Relaxed structures: K2PbGeBr6

Hydrostatic pressure was applied to K2PbGeBr6. The atoms and the lattice relaxed at each pressure.

K2PbGeBr6 (R3), relaxed in PBEsol (our DFT code):
{"group": "R3", "cell": {"a": 7.8, "c": 19.604}, "sites": [["Br", "9b", 0.0241, 0.6061, 0.041], ["Br", "9b", 0.0761, 0.337, 0.8798], ["Ge", "3a", 0, 0, 0.2889], ["K", "3a", 0, 0, 0.0029], ["K", "3a", 0, 0, 0.5048], ["Pb", "3a", 0, 0, 0.7873]]}

K2PbGeBr6 (R3), relaxed in r2SCAN (our DFT code):
{"group": "R3", "cell": {"a": 7.834, "c": 20.466}, "sites": [["Br", "9b", 0.0164, 0.4131, 0.4506], ["Br", "9b", 0.0714, 0.7265, 0.2884], ["Ge", "3a", 0, 0, 0.7174], ["K", "3a", 0, 0, 0.0013], ["K", "3a", 0, 0, 0.502], ["Pb", "3a", 0, 0, 0.2159]]}

K2PbGeBr6 (R3), relaxed in MS-B86bl (VASP):
{"group": "R3", "cell": {"a": 8.005, "c": 22.125}, "sites": [["Br", "9b", 0.0663, 0.732, 0.3818], ["Br", "9b", 0.0896, 0.3603, 0.8854], ["Ge", "3a", 0, 0, 0.2775], ["K", "3a", 0, 0, 0.4914], ["K", "3a", 0, 0, 0.9954], ["Pb", "3a", 0, 0, 0.7802]]}

K2PbGeBr6 (R3), relaxed in LDA (CP2K) (doubtful: it relaxed to a cell whose proportions differ from the given one's by over 8%):
{"group": "R3", "cell": {"a": 7.708, "c": 19.077}, "sites": [["Br", "9b", 0.0661, 0.3334, 0.7867], ["Br", "9b", 0.0774, 0.7166, 0.2909], ["Ge", "3a", 0, 0, 0.7129], ["K", "3a", 0, 0, 0.4953], ["K", "3a", 0, 0, 0.9978], ["Pb", "3a", 0, 0, 0.2148]]}

K2PbGeBr6 (R3), at 1.5 GPa, relaxed in HSE06 (our DFT code):
{"group": "R3", "cell": {"a": 7.823, "c": 19.085}, "sites": [["Br", "9b", 0.0267, 0.6126, 0.0405], ["Br", "9b", 0.0701, 0.3357, 0.8783], ["Ge", "3a", 0, 0, 0.2881], ["K", "3a", 0, 0, 0.0068], ["K", "3a", 0, 0, 0.5089], ["Pb", "3a", 0, 0, 0.786]]}

K2PbGeBr6 (R3), at 1.5 GPa, relaxed in PBEsol (our DFT code):
{"group": "R3", "cell": {"a": 7.752, "c": 18.636}, "sites": [["Br", "9b", 0.0284, 0.6146, 0.0408], ["Br", "9b", 0.0701, 0.3359, 0.878], ["Ge", "3a", 0, 0, 0.2872], ["K", "3a", 0, 0, 0.0076], ["K", "3a", 0, 0, 0.5102], ["Pb", "3a", 0, 0, 0.7849]]}

K2PbGeBr6 (R3), at 1.5 GPa, relaxed in r2SCAN (our DFT code):
{"group": "R3", "cell": {"a": 7.833, "c": 18.811}, "sites": [["Br", "9b", 0.0274, 0.6144, 0.0406], ["Br", "9b", 0.0695, 0.3363, 0.8777], ["Ge", "3a", 0, 0, 0.2876], ["K", "3a", 0, 0, 0.0081], ["K", "3a", 0, 0, 0.5104], ["Pb", "3a", 0, 0, 0.7852]]}

K2PbGeBr6 (R3), at 1.5 GPa, relaxed in LDA (CP2K):
{"group": "R3", "cell": {"a": 7.713, "c": 17.927}, "sites": [["Br", "9b", 0.0034, 0.3973, 0.5443], ["Br", "9b", 0.0345, 0.6255, 0.0424], ["Ge", "3a", 0, 0, 0.2846], ["K", "3a", 0, 0, 0.0083], ["K", "3a", 0, 0, 0.5123], ["Pb", "3a", 0, 0, 0.7813]]}

K2PbGeBr6 (R3), at 3 GPa, relaxed in HSE06 (our DFT code):
{"group": "R3", "cell": {"a": 7.84, "c": 17.926}, "sites": [["Br", "9b", 0.0022, 0.3991, 0.5423], ["Br", "9b", 0.0343, 0.6211, 0.0399], ["Ge", "3a", 0, 0, 0.2852], ["K", "3a", 0, 0, 0.0157], ["K", "3a", 0, 0, 0.517], ["Pb", "3a", 0, 0, 0.7818]]}

K2PbGeBr6 (R3), at 3 GPa, relaxed in PBEsol (our DFT code):
{"group": "R3", "cell": {"a": 7.806, "c": 17.24}, "sites": [["Br", "9b", 0.0033, 0.3985, 0.5413], ["Br", "9b", 0.0386, 0.6261, 0.0406], ["Ge", "3a", 0, 0, 0.2828], ["K", "3a", 0, 0, 0.0187], ["K", "3a", 0, 0, 0.5209], ["Pb", "3a", 0, 0, 0.7784]]}

K2PbGeBr6 (R3), at 3 GPa, relaxed in MS-B86bl (VASP):
{"group": "R3", "cell": {"a": 7.892, "c": 18.307}, "sites": [["Br", "9b", 0.021, 0.6044, 0.0371], ["Br", "9b", 0.0793, 0.3442, 0.8733], ["Ge", "3a", 0, 0, 0.2879], ["K", "3a", 0, 0, 0.0233], ["K", "3a", 0, 0, 0.5181], ["Pb", "3a", 0, 0, 0.7858]]}

K2PbGeBr6 (R3), at 3 GPa, relaxed in LDA (CP2K) (doubtful: it relaxed to a cell whose proportions differ from the given one's by over 8%):
{"group": "R3", "cell": {"a": 7.794, "c": 16.417}, "sites": [["Br", "9b", 0.0129, 0.3972, 0.5406], ["Br", "9b", 0.0294, 0.7429, 0.3756], ["Ge", "3a", 0, 0, 0.2795], ["K", "3a", 0, 0, 0.0207], ["K", "3a", 0, 0, 0.5248], ["Pb", "3a", 0, 0, 0.7727]]}

K2PbGeBr6 (R3), at 6 GPa, relaxed in HSE06 (our DFT code):
{"group": "R3", "cell": {"a": 7.903, "c": 15.734}, "sites": [["Br", "9b", 0.0247, 0.7469, 0.3733], ["Br", "9b", 0.0247, 0.4, 0.5395], ["Ge", "3a", 0, 0, 0.2765], ["K", "3a", 0, 0, 0.0333], ["K", "3a", 0, 0, 0.5312], ["Pb", "3a", 0, 0, 0.7667]]}

K2PbGeBr6 (R3), at 6 GPa, relaxed in PBEsol (our DFT code):
{"group": "R3", "cell": {"a": 7.838, "c": 15.292}, "sites": [["Br", "9b", 0.0219, 0.7448, 0.3748], ["Br", "9b", 0.0233, 0.3983, 0.5395], ["Ge", "3a", 0, 0, 0.2739], ["K", "3a", 0, 0, 0.0333], ["K", "3a", 0, 0, 0.5326], ["Pb", "3a", 0, 0, 0.7638]]}

K2PbGeBr6 (R3), at 6 GPa, relaxed in r2SCAN (our DFT code):
{"group": "R3", "cell": {"a": 7.935, "c": 15.411}, "sites": [["Br", "9b", 0.0219, 0.7464, 0.3732], ["Br", "9b", 0.0286, 0.3997, 0.5395], ["Ge", "3a", 0, 0, 0.2752], ["K", "3a", 0, 0, 0.0368], ["K", "3a", 0, 0, 0.5325], ["Pb", "3a", 0, 0, 0.7639]]}

K2PbGeBr6 (R3), at 6 GPa, relaxed in MS-B86bl (VASP):
{"group": "R3", "cell": {"a": 7.88, "c": 16.558}, "sites": [["Br", "9b", 0.0049, 0.399, 0.5381], ["Br", "9b", 0.0399, 0.6255, 0.0382], ["Ge", "3a", 0, 0, 0.2788], ["K", "3a", 0, 0, 0.0337], ["K", "3a", 0, 0, 0.5301], ["Pb", "3a", 0, 0, 0.7747]]}

K2PbGeBr6 (R3), at 6 GPa, relaxed in LDA (CP2K):
{"group": "R3", "cell": {"a": 7.796, "c": 14.902}, "sites": [["Br", "9b", 0.0182, 0.742, 0.3752], ["Br", "9b", 0.0276, 0.3965, 0.54], ["Ge", "3a", 0, 0, 0.2723], ["K", "3a", 0, 0, 0.0336], ["K", "3a", 0, 0, 0.5326], ["Pb", "3a", 0, 0, 0.7624]]}
